Relaxed structures: Mg5Zn

In Mg5Zn, every Zn atom was replaced by Li or Cu. Each began in the structure of Mg5Zn, and the atoms and the lattice relaxed within its symmetry.

Mg5Zn (P-62m), relaxed in r2SCAN (our DFT code):
{"group": "P-62m", "cell": {"a": 5.374, "c": 4.959}, "sites": [["Mg", "2c", "1/3", "2/3", 0], ["Mg", "3g", 0, 0.3213, 0.5], ["Zn", "1a", 0, 0, 0]]}

Mg5Zn (P-62m), relaxed in LDA (VASP):
{"group": "P-62m", "cell": {"a": 5.299, "c": 4.879}, "sites": [["Mg", "2c", "1/3", "2/3", 0], ["Mg", "3g", 0, 0.3208, 0.5], ["Zn", "1a", 0, 0, 0]]}

Mg5Zn (P-62m), relaxed in vdW-DF3-opt1 (Quantum ESPRESSO):
{"group": "P-62m", "cell": {"a": 5.357, "c": 4.931}, "sites": [["Mg", "2c", "1/3", "2/3", 0], ["Mg", "3g", 0, 0.3217, 0.5], ["Zn", "1a", 0, 0, 0]]}

Mg5Zn (P-62m), relaxed in LAK (VASP):
{"group": "P-62m", "cell": {"a": 5.369, "c": 4.972}, "sites": [["Mg", "2c", "1/3", "2/3", 0], ["Mg", "3g", 0, 0.3232, 0.5], ["Zn", "1a", 0, 0, 0]]}

Mg5Li (P-62m), relaxed in r2SCAN (our DFT code):
{"group": "P-62m", "cell": {"a": 5.486, "c": 5.065}, "sites": [["Li", "1a", 0, 0, 0], ["Mg", "2c", "1/3", "2/3", 0], ["Mg", "3g", 0, 0.3296, 0.5]]}

Mg5Li (P-62m), relaxed in PBEsol (our DFT code):
{"group": "P-62m", "cell": {"a": 5.476, "c": 5.053}, "sites": [["Li", "1a", 0, 0, 0], ["Mg", "2c", "1/3", "2/3", 0], ["Mg", "3g", 0, 0.3291, 0.5]]}

Mg5Li (P-62m), relaxed in LDA (VASP):
{"group": "P-62m", "cell": {"a": 5.406, "c": 4.982}, "sites": [["Li", "1a", 0, 0, 0], ["Mg", "2c", "1/3", "2/3", 0], ["Mg", "3g", 0, 0.3288, 0.5]]}

Mg5Li (P-62m), relaxed in vdW-DF3-opt1 (Quantum ESPRESSO):
{"group": "P-62m", "cell": {"a": 5.469, "c": 5.039}, "sites": [["Li", "1a", 0, 0, 0], ["Mg", "2c", "1/3", "2/3", 0], ["Mg", "3g", 0, 0.329, 0.5]]}

Mg5Li (P-62m), relaxed in LAK (VASP):
{"group": "P-62m", "cell": {"a": 5.471, "c": 5.043}, "sites": [["Li", "1a", 0, 0, 0], ["Mg", "2c", "1/3", "2/3", 0], ["Mg", "3g", 0, 0.3296, 0.5]]}

Mg5Cu (P-62m), relaxed in LDA (VASP):
{"group": "P-62m", "cell": {"a": 5.233, "c": 4.754}, "sites": [["Cu", "1a", 0, 0, 0], ["Mg", "2c", "1/3", "2/3", 0], ["Mg", "3g", 0, 0.3152, 0.5]]}

Mg5Cu (P-62m), relaxed in vdW-DF3-opt1 (Quantum ESPRESSO):
{"group": "P-62m", "cell": {"a": 5.286, "c": 4.799}, "sites": [["Cu", "1a", 0, 0, 0], ["Mg", "2c", "1/3", "2/3", 0], ["Mg", "3g", 0, 0.3157, 0.5]]}

Mg5Cu (P-62m), relaxed in LAK (VASP):
{"group": "P-62m", "cell": {"a": 5.308, "c": 4.86}, "sites": [["Cu", "1a", 0, 0, 0], ["Mg", "2c", "1/3", "2/3", 0], ["Mg", "3g", 0, 0.318, 0.5]]}

Mg5Li (P-62m), held on the lattice of Mg5Zn, relaxed in r2SCAN (our DFT code):
{"group": "P-62m", "cell": {"a": 5.374, "c": 4.958}, "sites": [["Li", "1a", 0, 0, 0], ["Mg", "2c", "1/3", "2/3", 0], ["Mg", "3g", 0, 0.3286, 0.5]]}

Mg5Li (P-62m), held on the lattice of Mg5Zn, relaxed in PBEsol (our DFT code):
{"group": "P-62m", "cell": {"a": 5.37, "c": 4.948}, "sites": [["Li", "1a", 0, 0, 0], ["Mg", "2c", "1/3", "2/3", 0], ["Mg", "3g", 0, 0.3281, 0.5]]}

Mg5Li (P-62m), held on the lattice of Mg5Zn, relaxed in LDA (VASP):
{"group": "P-62m", "cell": {"a": 5.299, "c": 4.878}, "sites": [["Li", "1a", 0, 0, 0], ["Mg", "2c", "1/3", "2/3", 0], ["Mg", "3g", 0, 0.3278, 0.5]]}

Mg5Li (P-62m), held on the lattice of Mg5Zn, relaxed in vdW-DF3-opt1 (Quantum ESPRESSO):
{"group": "P-62m", "cell": {"a": 5.357, "c": 4.932}, "sites": [["Li", "1a", 0, 0, 0], ["Mg", "2c", "1/3", "2/3", 0], ["Mg", "3g", 0, 0.3281, 0.5]]}

Mg5Li (P-62m), held on the lattice of Mg5Zn, relaxed in LAK (VASP):
{"group": "P-62m", "cell": {"a": 5.37, "c": 4.97}, "sites": [["Li", "1a", 0, 0, 0], ["Mg", "2c", "1/3", "2/3", 0], ["Mg", "3g", 0, 0.329, 0.5]]}
